Relaxed structures: TiWCN

The amount of Ta in TiWCN was varied, by putting it in place of one W atom in cells of 36 and 16 atoms. In each cell the atoms and the lattice relaxed.

TiWCN (P3m1), spin-polarized, relaxed in PBE (VASP):
{"group": "P3m1", "cell": {"a": 2.917, "c": 5.612}, "sites": [["C", "1b", "1/3", "2/3", 0.4924], ["N", "1b", "1/3", "2/3", 0.0064], ["Ti", "1c", "2/3", "1/3", 0.7489], ["W", "1c", "2/3", "1/3", 0.2523]]}

TiWCN (P3m1), spin-polarized, relaxed in r2SCAN (VASP):
{"group": "P3m1", "cell": {"a": 2.903, "c": 5.595}, "sites": [["C", "1b", "1/3", "2/3", 0.4913], ["N", "1b", "1/3", "2/3", 0.0073], ["Ti", "1c", "2/3", "1/3", 0.749], ["W", "1c", "2/3", "1/3", 0.2523]]}

Ta substituting for W in TiWCN (P3m1), 11.1% Ta, spin-polarized, relaxed in PBE (VASP):
{"group": "R3m", "cell": {"a": 8.775, "c": 16.829}, "sites": [["C", "9b", 0.2204, 0.4408, 0.39], ["C", "9b", 0.2219, 0.111, 0.0583], ["C", "9b", 0.222, 0.111, 0.3915], ["N", "9b", 0.2208, 0.4415, 0.5546], ["N", "9b", 0.2218, 0.1109, 0.22], ["N", "9b", 0.222, 0.111, 0.5534], ["Ta", "3a", 0, 0, 0.8052], ["Ti", "3a", 0, 0, 0.3059], ["Ti", "3a", 0, 0, 0.6391], ["Ti", "3a", 0, 0, 0.9729], ["Ti", "18c", 0.0004, 0.3335, 0.306], ["W", "3a", 0, 0, 0.1382], ["W", "3a", 0, 0, 0.4715], ["W", "18c", 0.0008, 0.3335, 0.138]]}

Ta substituting for W in TiWCN (P3m1), 25% Ta, spin-polarized, relaxed in PBE (VASP):
{"group": "P3m1", "cell": {"a": 5.87, "c": 5.605}, "sites": [["C", "1c", "2/3", "1/3", 0.5092], ["C", "3d", 0.1643, 0.3285, 0.5032], ["N", "1c", "2/3", "1/3", 0.9917], ["N", "3d", 0.165, 0.3299, 0.9978], ["Ta", "1b", "1/3", "2/3", 0.7489], ["Ti", "1b", "1/3", "2/3", 0.2514], ["Ti", "3d", 0.331, 0.1655, 0.2513], ["W", "3d", 0.3331, 0.1665, 0.7473]]}

Ta substituting for W in TiWCN (P3m1), 25% Ta, spin-polarized, relaxed in r2SCAN (VASP):
{"group": "P3m1", "cell": {"a": 5.845, "c": 5.59}, "sites": [["C", "1b", "1/3", "2/3", 0.49], ["C", "3d", 0.338, 0.169, 0.4959], ["N", "1b", "1/3", "2/3", 0.0088], ["N", "3d", 0.3367, 0.1683, 0.0029], ["Ta", "1a", 0, 0, 0.2511], ["Ti", "1a", 0, 0, 0.7488], ["Ti", "3d", 0.5012, 0.0024, 0.7489], ["W", "3d", 0, 0.5, 0.2528]]}
